Trigonal YFe7Co3 from first principles

The starting structure is that of GdAu3Al7 (R-3c), with Al replaced by Fe, Au replaced by Co, and Gd replaced by Y.

VASP relaxed the atoms and the lattice in PBE, with PBE PAW potentials (Fe_pv, Co, Y_sv), a 520 eV cutoff, Gaussian smearing of 0.1 eV and 5×5×5 k-points along the computed cell's own vectors. The spins are collinear and spin–orbit coupling is left out, so no moment has an orbital part. An atom's moment is the part within a sphere round it, so the atoms' moments needn't add up to the cell's. In a test, such moments on V to Ni lay typically 0.2 to 0.4 μB from measured ordered moments.

Computing times, on virtual CPUs of a shared server
Method | k-points | Work | Runs | Total CPU time
PBE (VASP) | 5×5×5 | 1 cell of 22 atoms, relaxed | 2 | 3.7 h
A total includes any relaxation, mostly from another method's geometry, and further runs for band edges, spin states, other properties or references, whose cells and meshes can differ.

A machine-learned potential finds that the relaxed structure, once disturbed, distorts and gains about 54 meV per atom or more. The PBE formation energy is against the pure elements, each relaxed by the same method, and has no fitted corrections. In a test on known compounds, such values lay typically 0.05 eV per atom from measured enthalpies, and over 0.18 in one case of ten.

The crystal is trigonal, R-3c (No. 167, hexagonal axes), with a = 7.198 Å, c = 20.020 Å. These and the sites are of the conventional cell, and the computed one has 22 atoms.

Element | Site | Position | Spin moment in PBE (μB)
Fe | 36f | 0.0039, 0.2117, 0.1375 | 2.62
Fe | 6a | 0, 0, 1/4 | 2.64
Co | 18e | 0, 0.3226, 1/4 | 1.46
Y | 6b | 0, 0, 0 | −0.33

Net spin moment of the 22-atom cell: PBE gives 44.24 μB
Formation energy: PBE gives 0.162 eV/atom
Volume: PBE gives 13.61 Å³ per atom

In PBE the state given has parallel spins, and no gap or one of under 0.1 eV. Its spins started with sizes of 3 μB on Fe and 2.5 μB on Co. The crystal was relaxed from a start with parallel spins. No other order was tried, so the true one is left open. The relaxation kept the symmetry of the atoms and their starting spins. Any distortions of under 0.02 Å were then averaged out.

As the formation energy is positive, the crystal is unstable against its elements in this method.